Relaxed structures: MnFe4

Films of MnFe4 with (001) faces were cut to different thicknesses. Each has the bulk's composition, and bare surfaces. The in-plane lattice was held at the bulk's, and all atoms relaxed.

MnFe4 (I4/mmm), spin-polarized, relaxed in PBEsol (VASP):
{"group": "I4/mmm", "cell": {"a": 2.776, "c": 13.983}, "sites": [["Fe", "4e", 0, 0, 0.1996], ["Fe", "4e", 0, 0, 0.4008], ["Mn", "2a", 0, 0, 0]]}

MnFe4 (I4/mmm), spin-polarized, relaxed in r2SCAN-L (VASP):
{"group": "I4/mmm", "cell": {"a": 2.814, "c": 14.209}, "sites": [["Fe", "4e", 0, 0, 0.1993], ["Fe", "4e", 0, 0, 0.4017], ["Mn", "2a", 0, 0, 0]]}

MnFe4 (I4/mmm), spin-polarized, relaxed in OFR2 (VASP):
{"group": "I4/mmm", "cell": {"a": 2.786, "c": 14.03}, "sites": [["Fe", "4e", 0, 0, 0.1993], ["Fe", "4e", 0, 0, 0.401], ["Mn", "2a", 0, 0, 0]]}

The (001) surface of MnFe4 (I4/mmm), 7.0 Å film, spin-polarized, relaxed in PBEsol (VASP):
5
Lattice="2.7757 0 0 0 2.7757 0 0 0 18.586" pbc="T T F"
Fe 1.388 1.388 6.501
Fe 0 0 7.875
Mn 1.388 1.388 9.293
Fe 0 0 10.711
Fe 1.388 1.388 12.085

The (001) surface of MnFe4 (I4/mmm), 14.0 Å film, spin-polarized, relaxed in PBEsol (VASP):
10
Lattice="2.7757 0 0 0 2.7757 0 0 0 25.5844" pbc="T T F"
Fe 1.388 1.388 6.5
Fe 0 0 7.877
Mn 1.388 1.388 9.29
Fe 0 0 10.69
Fe 1.388 1.388 12.08
Fe 0 0 13.505
Fe 1.388 1.388 14.894
Mn 0 0 16.295
Fe 1.388 1.388 17.708
Fe 0 0 19.084

The (001) surface of MnFe4 (I4/mmm), 21.0 Å film, spin-polarized, relaxed in PBEsol (VASP):
15
Lattice="2.7757 0 0 0 2.7757 0 0 0 32.5829" pbc="T T F"
Fe 1.388 1.388 6.486
Fe 0 0 7.862
Mn 1.388 1.388 9.283
Fe 0 0 10.675
Fe 1.388 1.388 12.074
Fe 0 0 13.497
Fe 1.388 1.388 14.897
Mn 0 0 16.291
Fe 1.388 1.388 17.686
Fe 0 0 19.086
Fe 1.388 1.388 20.509
Fe 0 0 21.908
Mn 1.388 1.388 23.299
Fe 0 0 24.721
Fe 1.388 1.388 26.097
